Relaxed structures: Hf3ZrO8

One point defect at a time was put into Hf3ZrO8: O vacancy (10-fold site); Hf vacancy (site 1 of 2); Hf vacancy (site 2 of 2). The perfect cell has 24 atoms. Its lattice was held, and the atoms relaxed.

Hf3ZrO8 (I-42m), relaxed in PBE (SIESTA):
{"group": "I-42m", "cell": {"a": 5.105, "c": 10.535}, "sites": [["Hf", "2b", 0, 0, 0.5], ["Hf", "4d", 0, 0.5, 0.25], ["O", "8i", 0.2482, 0.2482, 0.5973], ["O", "8i", 0.2489, 0.2489, 0.8465], ["Zr", "2a", 0, 0, 0]]}

A neutral O vacancy (10-fold site) in Hf3ZrO8 (I-42m), 24-atom cell, relaxed in PBE (SIESTA):
23
Lattice="-5.2675 2.5523 -2.5523 -5.2675 -2.5523 2.5523 0 5.1047 5.1047" pbc="T T T"
O -6.289 1.341 -1.23
Hf -7.917 2.511 -0.022
O -4.257 1.237 1.237
O -3.657 3.894 1.201
O -6.289 -1.23 1.341
O -9.533 1.251 1.251
O -6.883 1.299 1.299
O -6.276 3.868 1.35
O -1.71 1.416 1.416
Hf -7.917 -0.022 2.511
Hf -10.521 2.534 2.534
Zr -5.269 2.525 2.525
Hf -2.619 5.063 2.53
O -3.652 6.391 3.73
O -4.225 3.819 3.819
O -3.657 1.201 3.894
O -6.276 1.35 3.868
O -6.945 3.899 3.899
O -1.542 3.85 3.85
Zr -10.463 5.004 5.004
Hf -2.619 2.53 5.063
Hf -5.323 5.08 5.08
O -3.652 3.73 6.391

A neutral Hf vacancy (site 1 of 2) in Hf3ZrO8 (I-42m), 24-atom cell, relaxed in PBE (SIESTA):
23
Lattice="-5.2675 2.5523 -2.5523 -5.2675 -2.5523 2.5523 0 5.1047 5.1047" pbc="T T T"
O -3.853 1.433 -1.096
O -3.853 3.671 1.096
O -9.654 1.422 1.151
O -1.722 1.191 1.291
O -6.989 1.361 1.261
O -6.358 3.855 1.258
O -6.246 -1.141 1.367
O -4.387 1.13 1.401
Zr -5.252 7.577 2.501
Hf -7.772 0 2.552
Hf -2.766 0 2.552
Zr -5.252 2.632 2.603
Hf -7.894 5.105 2.552
Hf -10.479 2.63 2.662
O -6.246 1.141 3.738
O -6.62 3.908 3.74
O -9.35 3.891 3.789
O -6.358 6.355 3.846
O -3.679 1.295 3.865
O -1.352 3.749 3.917
O -4.083 3.766 3.868
Hf -5.212 5.027 4.995
O -3.679 3.809 6.345

A neutral Hf vacancy (site 2 of 2) in Hf3ZrO8 (I-42m), 24-atom cell, relaxed in PBE (SIESTA):
{"group": "Amm2", "cell": {"a": 7.219, "b": 7.219, "c": 10.535}, "sites": [["Hf", "2b", 0.5, 0, 0.0004], ["Hf", "8f", 0.24, 0.2498, 0.7498], ["O", "4c", 0.2538, 0, 0.8781], ["O", "4c", 0.2547, 0, 0.1213], ["O", "4c", 0.2673, 0, 0.3632], ["O", "4c", 0.2684, 0, 0.6376], ["O", "4d", 0, 0.232, 0.1335], ["O", "4d", 0, 0.2322, 0.8673], ["O", "4e", 0.5, 0.244, 0.1223], ["O", "4e", 0.5, 0.2445, 0.875], ["Zr", "2a", 0, 0, 0.0017], ["Zr", "2b", 0.5, 0, 0.502]]}
